Relaxed structures from a DFT study of interstitial F in InP (F-43m)

They can include metastable forms, forms that only their symmetry keeps from distorting, and reference structures, such as a clean host or a free molecule. Many lattices were held, and may come from another functional.

A supercell with the defect (1 F, 32 In and 32 P atoms, charge -1), relaxed in r2SCAN:
65
Lattice="0 11.8937 0 -11.8937 0 0 0 0 11.8937" pbc="T T T"
In -3.001 2.979 0.008
In -5.964 5.929 0.017
In -0.007 5.973 0.008
In -8.913 8.891 0.008
In -2.957 8.935 0.017
In -5.919 11.885 0.008
P -7.473 4.42 1.445
P -1.445 10.448 1.445
P -4.459 1.487 1.506
P -1.486 4.462 1.486
P -10.405 7.434 1.506
P -4.459 7.434 1.482
P -7.431 10.407 1.486
P -10.405 1.487 1.568
In -5.964 2.989 2.957
In -0.008 2.979 3.001
In -8.904 5.929 2.958
In -2.976 5.948 2.976
In -5.945 8.917 2.976
In -0.018 8.935 2.957
In -8.913 11.885 3.002
In -2.958 11.876 2.958
P -7.411 1.487 4.459
P -1.506 1.487 4.458
P -10.406 4.481 4.459
P -4.459 4.458 4.458
P -7.435 7.434 4.459
P -1.482 7.434 4.459
P -10.405 10.387 4.458
P -4.459 10.411 4.459
In -8.913 2.979 5.92
In -5.945 5.948 5.945
In -2.976 8.917 5.946
In -0.007 11.885 5.919
In -2.957 2.989 5.964
In -0.017 5.929 5.964
In -8.904 8.935 5.964
In -5.964 11.875 5.964
P -10.405 1.487 7.35
P -4.459 1.487 7.411
P -7.431 4.461 7.432
P -10.406 7.434 7.411
P -4.459 7.434 7.435
P -1.485 10.408 7.432
P -1.445 4.42 7.473
P -7.473 10.448 7.473
In -5.92 2.979 8.913
In -2.958 5.929 8.904
In -8.913 5.973 8.914
In -5.964 8.935 8.904
In -0.008 8.891 8.913
In -3.002 11.885 8.914
In -9.014 0.092 9.014
In -11.802 2.879 9.013
F -10.406 1.486 10.407
P -7.35 1.487 10.406
P -1.567 1.487 10.406
P -10.405 4.543 10.405
P -4.459 4.481 10.406
P -7.411 7.434 10.406
P -1.506 7.434 10.405
P -10.405 10.325 10.406
P -4.458 10.387 10.405
In -11.801 0.091 11.802
In -9.013 2.879 11.802

A supercell with the defect (1 F, 108 In and 108 P atoms, charge -1), relaxed in r2SCAN:
217
Lattice="0 17.8406 0 -17.8406 0 0 0 0 17.8406" pbc="T T T"
In -5.945 -0.001 0
In -8.921 2.973 0
In -3.003 2.981 0.007
In -11.916 5.924 0.016
In -5.951 5.953 0
In -0.007 5.976 0.007
In -14.867 8.918 0.001
In -8.923 8.917 0.003
In -2.979 8.925 0
In -11.888 11.889 0
In -5.943 11.897 0.003
In 0 11.895 0
In -14.859 14.837 0.007
In -8.916 14.861 0
In -2.949 14.891 0.015
In -11.864 17.834 0.007
P -13.426 4.415 1.442
P -1.439 16.401 1.44
P -10.397 1.49 1.501
P -4.47 1.484 1.501
P -7.434 4.462 1.489
P -1.485 4.458 1.485
P -16.351 7.443 1.501
P -10.413 7.428 1.483
P -4.461 7.435 1.489
P -13.378 10.407 1.489
P -7.433 10.407 1.488
P -1.488 10.407 1.488
P -16.356 13.37 1.5
P -10.406 13.379 1.49
P -4.453 13.388 1.482
P -13.382 16.356 1.484
P -7.433 16.352 1.488
P -16.353 1.487 1.573
In -0.014 14.891 2.949
In -2.949 17.826 2.949
In -8.916 0 2.979
In -11.916 2.989 2.951
In -5.951 2.973 2.979
In -0.007 2.981 3.003
In -14.852 5.924 2.951
In -8.926 5.946 2.973
In -2.969 5.942 2.969
In -11.894 8.915 2.973
In -5.947 8.921 2.975
In 0 8.925 2.979
In -14.867 11.889 2.979
In -8.919 11.894 2.975
In -2.972 11.9 2.972
In -11.898 14.872 2.969
In -5.94 14.868 2.972
In -14.859 17.833 3.003
P -13.366 1.49 4.47
P -7.434 1.487 4.467
P -1.5 1.484 4.47
P -16.35 4.474 4.47
P -10.413 4.457 4.454
P -4.461 4.463 4.461
P -13.384 7.428 4.454
P -7.435 7.433 4.46
P -1.489 7.435 4.461
P -16.354 10.407 4.467
P -10.407 10.405 4.46
P -4.459 10.409 4.459
P -13.377 13.379 4.461
P -7.431 13.381 4.459
P -1.482 13.387 4.453
P -16.356 16.34 4.47
P -10.406 16.351 4.461
P -4.453 16.358 4.453
In 0 -0.001 5.945
In -14.866 2.974 5.946
In -8.923 2.976 5.944
In -11.895 5.946 5.942
In -5.947 5.949 5.947
In -14.864 8.917 5.944
In -8.92 8.92 5.947
In -2.975 8.921 5.947
In -11.892 11.893 5.947
In -5.946 11.894 5.946
In -0.003 11.897 5.944
In -8.92 14.865 5.947
In -2.972 14.868 5.94
In -5.944 17.837 5.944
In -11.888 0 5.951
In -2.979 2.973 5.951
In 0 5.953 5.952
In -14.867 14.861 5.951
P -16.354 1.486 7.433
P -10.4 1.487 7.434
P -4.467 1.487 7.433
P -13.378 4.462 7.434
P -7.433 4.462 7.433
P -1.489 4.462 7.434
P -16.354 7.441 7.434
P -10.407 7.433 7.432
P -4.46 7.433 7.435
P -13.379 10.407 7.434
P -7.433 10.407 7.433
P -1.488 10.407 7.433
P -16.354 13.373 7.434
P -10.407 13.381 7.435
P -4.459 13.381 7.431
P -13.378 16.352 7.434
P -7.433 16.352 7.433
P -1.488 16.352 7.433
In -14.867 -0.001 8.922
In -2.979 0 8.915
In -11.888 2.973 8.916
In -5.944 2.976 8.923
In 0 2.973 8.921
In -8.92 5.948 8.92
In -2.973 5.946 8.926
In -14.868 5.952 8.916
In -11.892 8.92 8.92
In -5.947 8.92 8.92
In -0.003 8.917 8.923
In -14.864 11.896 8.923
In -8.92 11.893 8.92
In -2.975 11.894 8.92
In -11.894 14.867 8.926
In -5.947 14.865 8.92
In 0 14.861 8.916
In -8.923 17.837 8.923
P -13.367 1.483 10.398
P -7.434 1.486 10.4
P -1.501 1.49 10.397
P -16.357 4.474 10.397
P -10.406 4.463 10.406
P -4.454 4.457 10.413
P -13.378 7.434 10.406
P -7.432 7.433 10.407
P -1.483 7.427 10.413
P -16.354 10.407 10.4
P -10.407 10.409 10.407
P -4.46 10.405 10.407
P -13.384 13.386 10.413
P -7.435 13.381 10.407
P -1.489 13.379 10.406
P -16.351 16.34 10.397
P -10.413 16.357 10.413
P -4.461 16.351 10.406
In -5.951 0 11.888
In -14.86 2.98 11.864
In -8.916 2.973 11.888
In -2.951 2.989 11.916
In -11.899 5.942 11.899
In -5.942 5.946 11.894
In -0.016 5.924 11.917
In -14.868 8.924 11.888
In -8.92 8.92 11.892
In -2.973 8.915 11.894
In -11.895 11.899 11.895
In -5.947 11.893 11.892
In 0 11.889 11.888
In -14.852 14.89 11.916
In -8.926 14.867 11.894
In -2.969 14.872 11.898
In -11.917 17.824 11.917
In -0.007 17.834 11.864
P -16.354 1.486 13.296
P -10.397 1.483 13.367
P -4.47 1.49 13.366
P -1.442 4.415 13.426
P -13.383 4.458 13.383
P -7.434 4.462 13.378
P -16.357 7.443 13.366
P -10.406 7.434 13.378
P -4.454 7.427 13.384
P -13.378 10.406 13.378
P -7.433 10.407 13.379
P -1.489 10.407 13.378
P -16.35 13.37 13.366
P -10.413 13.386 13.384
P -4.461 13.379 13.377
P -13.426 16.398 13.426
P -7.434 16.352 13.378
P -1.484 16.356 13.382
In -8.922 -0.001 14.867
In -11.864 2.98 14.86
In -5.946 2.974 14.866
In -2.951 5.924 14.852
In -14.86 5.976 14.86
In -8.916 5.952 14.868
In -11.888 8.924 14.868
In -5.944 8.917 14.864
In 0 8.918 14.867
In -14.867 11.894 14.867
In -8.923 11.896 14.864
In -2.979 11.889 14.867
In -0.007 14.837 14.859
In -11.916 14.89 14.852
In -5.951 14.861 14.867
In -3.003 17.833 14.86
In -14.963 0.095 14.963
In -17.745 2.877 14.963
F -16.355 1.486 16.355
P -13.296 1.486 16.354
P -7.433 1.486 16.354
P -1.573 1.487 16.354
P -16.354 4.545 16.354
P -10.397 4.474 16.357
P -4.47 4.474 16.351
P -13.366 7.443 16.357
P -7.434 7.441 16.354
P -1.501 7.443 16.351
P -16.354 10.406 16.354
P -10.4 10.407 16.354
P -4.467 10.407 16.354
P -13.366 13.37 16.35
P -7.434 13.373 16.354
P -1.5 13.37 16.356
P -16.353 16.268 16.353
P -10.397 16.34 16.351
P -4.47 16.34 16.357
In -17.743 0.098 17.743
In -14.963 2.878 17.745

A supercell with the defect (1 F, 32 In and 32 P atoms, charge -1), relaxed in HSE06 with r2SCAN's correction to the forces for the k-mesh:
65
Lattice="0 11.8446 0 -11.8446 0 0 0 0 11.8446" pbc="T T T"
In -2.987 2.966 0.006
In -5.937 5.907 0.014
In -0.005 5.946 0.005
In -8.878 8.857 0.006
In -2.947 8.896 0.015
In -5.897 11.838 0.006
P -7.437 4.407 1.443
P -1.445 10.399 1.445
P -4.44 1.482 1.498
P -1.479 4.443 1.479
P -10.362 7.403 1.498
P -4.44 7.403 1.476
P -7.401 10.365 1.479
P -10.363 1.48 1.558
In -5.937 2.975 2.947
In -8.869 5.907 2.947
In -0.015 8.897 2.947
In -2.947 11.829 2.947
In -0.006 2.966 2.986
In -2.962 5.923 2.962
In -5.921 8.881 2.962
In -8.878 11.838 2.987
P -7.382 1.482 4.441
P -1.498 1.481 4.44
P -4.44 4.44 4.44
P -10.362 4.461 4.44
P -7.403 7.404 4.44
P -1.476 7.403 4.44
P -10.362 10.345 4.44
P -4.44 10.367 4.44
In -8.878 2.966 5.898
In -2.947 2.975 5.937
In -5.921 5.923 5.921
In -0.015 5.907 5.937
In -8.868 8.897 5.937
In -2.962 8.882 5.921
In -5.937 11.829 5.937
In -0.005 11.838 5.897
P -10.363 1.481 7.325
P -4.44 1.481 7.383
P -7.401 4.443 7.401
P -1.443 4.407 7.437
P -10.362 7.403 7.383
P -4.44 7.404 7.403
P -7.437 10.4 7.437
P -1.479 10.365 7.401
In -5.898 2.965 8.878
In -8.879 5.946 8.878
In -2.947 5.907 8.869
In -5.937 8.897 8.869
In -0.006 8.857 8.878
In -2.987 11.838 8.878
In -8.969 0.082 8.969
In -11.762 2.875 8.968
F -10.367 1.476 10.367
P -7.324 1.481 10.363
P -1.558 1.48 10.363
P -10.363 4.518 10.363
P -4.44 4.461 10.362
P -7.383 7.403 10.362
P -1.498 7.403 10.362
P -10.363 10.285 10.363
P -4.44 10.345 10.362
In -11.761 0.082 11.761
In -8.968 2.875 11.762

A supercell with the defect (1 F, 32 In and 32 P atoms, charge -1), relaxed in PBEsol with r2SCAN's correction to the forces for the k-mesh:
65
Lattice="0 11.8636 0 -11.8636 0 0 0 0 11.8636" pbc="T T T"
In -2.994 2.971 0.007
In -5.947 5.915 0.018
In -0.006 5.957 0.007
In -8.891 8.867 0.008
In -2.95 8.912 0.017
In -5.904 11.855 0.007
P -7.453 4.41 1.442
P -1.441 10.423 1.44
P -4.448 1.484 1.503
P -1.481 4.449 1.481
P -10.379 7.415 1.503
P -4.447 7.416 1.478
P -7.414 10.382 1.481
P -10.379 1.483 1.562
In -5.948 2.982 2.951
In -0.007 2.971 2.994
In -8.881 5.915 2.952
In -2.966 5.932 2.967
In -5.931 8.897 2.966
In -0.018 8.912 2.95
In -2.951 11.846 2.951
In -8.891 11.855 2.995
P -7.392 1.484 4.448
P -1.503 1.484 4.448
P -4.447 4.448 4.447
P -10.379 4.47 4.448
P -7.415 7.416 4.447
P -1.478 7.416 4.447
P -10.379 10.359 4.448
P -4.447 10.385 4.447
In -8.892 2.971 5.906
In -2.952 2.982 5.947
In -5.932 5.932 5.932
In -0.018 5.915 5.947
In -8.881 8.911 5.948
In -2.966 8.897 5.931
In -5.947 11.845 5.948
In -0.007 11.855 5.904
P -10.379 1.483 7.335
P -4.447 1.484 7.392
P -7.414 4.449 7.413
P -10.379 7.415 7.392
P -4.447 7.416 7.415
P -1.48 10.382 7.414
P -1.442 4.41 7.453
P -7.454 10.421 7.453
In -5.905 2.971 8.891
In -2.952 5.915 8.881
In -8.892 5.957 8.892
In -5.948 8.912 8.881
In -0.007 8.867 8.891
In -2.994 11.856 8.892
In -8.986 0.084 8.985
In -11.779 2.878 8.984
F -10.381 1.48 10.382
P -7.334 1.483 10.379
P -1.561 1.483 10.379
P -10.379 4.527 10.379
P -4.448 4.47 10.379
P -7.392 7.415 10.379
P -1.502 7.414 10.379
P -10.379 10.3 10.379
P -4.447 10.36 10.379
In -11.776 0.086 11.776
In -8.984 2.877 11.779
